Relaxed structures: ZnSiO3

One point defect at a time was put into ZnSiO3: O vacancy (next to 3 Si and 1 Zn); Si vacancy. The perfect cell has 30 atoms. Its lattice was held, and the atoms relaxed.

A neutral O vacancy (next to 3 Si and 1 Zn) in ZnSiO3 (C2/m), 30-atom cell, relaxed in PBEsol (VASP):
29
Lattice="-1.4488 2.822 5.5408 -4.6487 1.411 -5.4609 -6.0975 -4.233 0.0799" pbc="T T T"
Si -9.157 -1.426 -3.7
O -9.284 -2.785 -2.352
O -9.257 -0.046 -2.345
Si -7.617 -2.867 -1.654
Si -7.642 0.096 -1.553
O -5.965 -2.817 -1.478
O -5.989 -0.005 -1.495
O -5.971 2.826 -1.468
Zn -4.74 -1.401 -1.106
Zn -10.831 -0.012 -1.078
Zn -4.757 1.417 -1.122
O -7.955 -1.409 -0.691
O -1.894 0.005 -0.709
O -8.006 1.448 -0.592
O -4.187 -1.385 0.759
O -10.304 -0.044 0.819
O -4.178 1.405 0.753
Zn -1.313 -0.031 1.195
Zn -7.407 -1.396 1.256
O -6.17 -2.825 1.543
O -6.229 0.049 1.584
O -6.244 2.75 1.59
Si -4.578 0.016 1.778
Zn -7.737 1.399 1.787
Si -4.594 2.794 1.772
O -8.969 -1.427 2.54
O -2.874 0.029 2.474
O -4.682 1.419 3.133
Si -2.976 1.401 3.818

A neutral Si vacancy in ZnSiO3 (C2/m), 30-atom cell, spin-polarized, relaxed in PBEsol (VASP):
29
Lattice="-1.4488 2.822 5.5408 -4.6487 1.411 -5.4609 -6.0975 -4.233 0.0799" pbc="T T T"
Si -9.143 -1.44 -3.593
O -7.49 -1.2 -3.082
O -3.342 1.43 -2.544
O -9.36 0.002 -2.315
Si -7.558 -0.024 -1.742
O -5.876 2.845 -1.558
O -5.88 -0.004 -1.528
Zn -4.773 -1.476 -1.119
Zn -4.635 1.417 -1.119
Zn -10.848 0.052 -1.003
O -6.141 -2.834 -0.836
O -7.868 1.404 -0.706
O -1.943 -0.26 -0.624
O -7.985 -1.171 -0.547
O -4.302 -1.369 0.785
O -10.212 0.006 0.847
O -4.31 1.382 0.783
Zn -1.354 -0.016 1.143
Zn -7.471 1.414 1.194
Zn -7.493 -1.397 1.265
O -6.193 -2.82 1.459
O -6.185 2.811 1.539
O -6.317 0.008 1.82
Si -4.624 0.007 1.85
Si -4.522 2.866 1.868
O -2.867 0.003 2.436
O -2.876 2.617 2.403
O -4.714 1.373 3.159
Si -2.918 1.429 3.728
